Crystal record: Li2V3GaO8 (P2/c)

The starting structure is that of Li2Mn3GaO8 (P2/c), with Mn replaced by V.

VASP relaxed the atoms and the lattice in PBE+U, with PBE PAW potentials (Li_sv, O, V_pv, Ga_d), a 520 eV cutoff, Gaussian smearing of 0.05 eV, U = 3.25 eV on V d and 5×4×3 k-points along the computed cell's own vectors. r2SCAN was run once at that geometry, with no U, from the same starting spins. The spins are collinear and spin–orbit coupling is left out, so no moment has an orbital part. An atom's moment is the part within a sphere round it, so the atoms' moments needn't add up to the cell's. In a test, such moments on V to Ni lay typically 0.2 to 0.4 μB from measured ordered moments. In a test, a search of spin orders like the one below ended with antiparallel spins for three in four known antiferromagnets, and with parallel ones for seven in eight ferromagnets.

Computing times, on virtual CPUs of a shared Intel Xeon server
Method | k-points | Work | Runs | Total CPU time
PBE+U (VASP) | 5×4×3 | 1 cell of 28 atoms, relaxed | 4 | 18 h
r2SCAN (VASP) | 5×4×3 | 1 cell of 28 atoms, fixed geometry | 1 | 3.5 h
A total includes any relaxation, mostly from another method's geometry, and further runs for band edges, spin states, other properties or references, whose cells and meshes can differ.

The PBE+U formation energy is against the pure elements, each relaxed by the same method but with no U on V. It includes the fitted corrections of Wang et al. (2021) that the Materials Project uses: −0.687 eV for each O and −1.700 eV for each V. In a test on known compounds, such values lay typically 0.05 eV per atom from measured enthalpies, and over 0.18 in one case of ten. It doesn't show whether the crystal is stable against other compounds.

Property | Method and value
Net spin moment of the 28-atom cell | PBE+U gives 8.00 μB, r2SCAN gives 8.00 μB
Formation energy | PBE+U gives −2.447 eV/atom
Volume | PBE+U gives 10.69 Å³ per atom

In PBE+U the state given has parallel spins, and a gap at the computed k-points. Its spins started with sizes of 3 μB on V. The crystal was first relaxed from a start with parallel spins, and two other patterns of signs were then tried at that geometry. The first state is the one given. The nearest other had antiparallel spins that don't cancel, with a net moment of 4.00 μB for this cell, and lay 1 meV per atom of V above it. So small a difference leaves the true order open. The relaxation kept the symmetry of the atoms and their starting spins. Any distortions of under 0.02 Å were then averaged out.

The crystal is monoclinic (P2/c). Its 28-atom cell in extended XYZ format, in Å:
28
Lattice="5.9509 0 0.015 0 5.9715 0 -5.9243 0 8.4058" pbc="T T T"
Li -2.968 4.486 7.334
Li -0.006 1.486 3.131
Li 0.033 4.486 5.29
Li 2.995 1.486 1.087
O 4.553 4.523 0.19
O 1.591 1.448 4.392
O -1.564 4.523 4.028
O -4.526 1.448 8.231
O 1.288 4.561 0.037
O -1.674 1.41 4.24
O 0.005 5.829 1.998
O -2.95 2.81 6.237
O 0.012 3.161 2.034
O -2.957 0.143 6.2
O 2.977 3.161 2.184
O 0.021 0.143 6.423
O 2.984 5.829 2.22
O 0.015 2.81 6.387
O 1.701 4.561 4.181
O -1.261 1.41 8.384
V -2.962 0 4.203
V -2.962 2.986 4.203
V -4.443 1.496 6.304
V 0 2.986 0
V 0 0 0
V -1.481 4.476 2.101
Ga 1.494 4.502 2.109
Ga -1.468 1.469 6.312

Spin moments in μB, in the same order of atoms:
PBE+U: 0.00 0.00 0.00 0.00 −0.02 −0.02 −0.02 −0.02 −0.03 −0.03 0.00 −0.01 −0.01 0.00 −0.01 0.00 0.00 −0.01 −0.03 −0.03 1.03 1.83 1.05 1.83 1.03 1.05 0.02 0.02
r2SCAN: 0.00 0.00 0.00 0.00 −0.04 −0.04 −0.04 −0.04 −0.03 −0.03 0.01 −0.02 −0.02 0.01 −0.02 0.01 0.01 −0.02 −0.03 −0.03 1.11 1.64 1.15 1.64 1.11 1.15 0.03 0.03